Relaxed structures: Mg2CdO3

Biaxial strain was applied to Mg2CdO3 in the (001) plane. Positive strain is tensile. Indices refer to the conventional cell of the ordered crystal (Immm). The atoms and the rest of the lattice relaxed, so that the only stress is the imposed one.

Mg2CdO3 (Immm), -3% biaxial strain in the (001) plane, relaxed in PBEsol (VASP):
{"group": "Immm", "cell": {"a": 2.993, "b": 4.314, "c": 9.582}, "sites": [["Cd", "2a", 0, 0, 0], ["Mg", "4i", 0, 0, 0.3313], ["O", "2d", 0, 0.5, 0], ["O", "4j", 0, 0.5, 0.3142]]}

Mg2CdO3 (Immm), -1.5% biaxial strain in the (001) plane, relaxed in PBEsol (VASP):
{"group": "Immm", "cell": {"a": 3.039, "b": 4.381, "c": 9.475}, "sites": [["Cd", "2a", 0, 0, 0], ["Mg", "4i", 0, 0, 0.3316], ["O", "2d", 0, 0.5, 0], ["O", "4j", 0, 0.5, 0.3143]]}

Mg2CdO3 (Immm), +1.5% biaxial strain in the (001) plane, relaxed in PBEsol (VASP):
{"group": "Immm", "cell": {"a": 3.132, "b": 4.514, "c": 9.291}, "sites": [["Cd", "2a", 0, 0, 0], ["Mg", "4i", 0, 0, 0.3321], ["O", "2d", 0, 0.5, 0], ["O", "4j", 0, 0.5, 0.3148]]}

Mg2CdO3 (Immm), +3% biaxial strain in the (001) plane, relaxed in PBEsol (VASP):
{"group": "Immm", "cell": {"a": 3.178, "b": 4.581, "c": 9.214}, "sites": [["Cd", "2a", 0, 0, 0], ["Mg", "4i", 0, 0, 0.3322], ["O", "2d", 0, 0.5, 0], ["O", "4j", 0, 0.5, 0.3151]]}

Mg2CdO3 (Immm), +3% biaxial strain in the (001) plane, other dimensions held, relaxed in PBEsol (VASP):
{"group": "Immm", "cell": {"a": 3.178, "b": 4.581, "c": 9.378}, "sites": [["Cd", "2a", 0, 0, 0], ["Mg", "4i", 0, 0, 0.3316], ["O", "2d", 0, 0.5, 0], ["O", "4j", 0, 0.5, 0.3152]]}
